Orthorhombic RePt from first principles

RePt was built from MoPt (Pmma) by replacing Mo by Re.

Method
We optimised the atoms and lattice with plane-wave PBEsol in VASP, keeping the symmetry. For comparison we relaxed it with the machine-learned potential PET-OMAD-S.

Computing times, on virtual CPUs of a shared server
Method | k-points | One run
PBEsol (VASP) | 9×14×8 | 70 s on 1 CPU
TPSS (VASP) | 9×14×8 | 3.3 min on 1 CPU
PET-OMAD-S | n/a | under 1 s on 1 CPU
One run is the wall time to compute the 4-atom cell from scratch, at fixed geometry with those k-points, plus any analysis of its bands, orbitals and charges, which differs between methods.

The thermal expansion is from quasi-harmonic theory to first order, for the perfect crystal. Against 85 measured crystals, PBEsol's mean coefficient was typically 8% off in insulators and 12% in metals, mostly too low, and one time in ten a quarter off or more. The phonons were computed in supercells, with k-meshes of their own and a smearing of 0.3 eV. The learned potential's expansion is only a rough guide: typically 10% off PBEsol's, and at times a third or more. A metal's electrons add a small part, which the learned potential leaves out. The heat capacity is that of harmonic phonons and any free electrons at the static lattice, with the work of expansion. Against 97 measured crystals, PBEsol's heat capacity was typically 1.5% off, and one time in ten 5% or more.

Structure
data_RePt
_symmetry_space_group_name_H-M 'Pmma'
_symmetry_Int_Tables_number 51
_cell_length_a 4.43
_cell_length_b 2.725
_cell_length_c 4.839
_cell_angle_alpha 90
_cell_angle_beta 90
_cell_angle_gamma 90
loop_
_atom_site_label
_atom_site_fract_x
_atom_site_fract_y
_atom_site_fract_z
Re1 0.25 0 0.1536
Pt1 0.25 0.5 0.6606

Properties
Method | Formation energy (eV/atom) | Volume per atom (Å³) | Mean linear thermal expansion coefficient at 300 K (10⁻⁶/K) | Heat capacity at constant pressure at 300 K (J/(K·mol of atoms))
PBEsol | −0.078 | 14.60 | 6.44 | 24.9
PET-OMAD-S | n/a | 14.62 | 6.99 | 24.4

It has no band gap in PBEsol, and the states at the Fermi level are mainly Re d and Pt d.

Stability
At 0 K, PBEsol finds no imaginary vibration at the zone centre.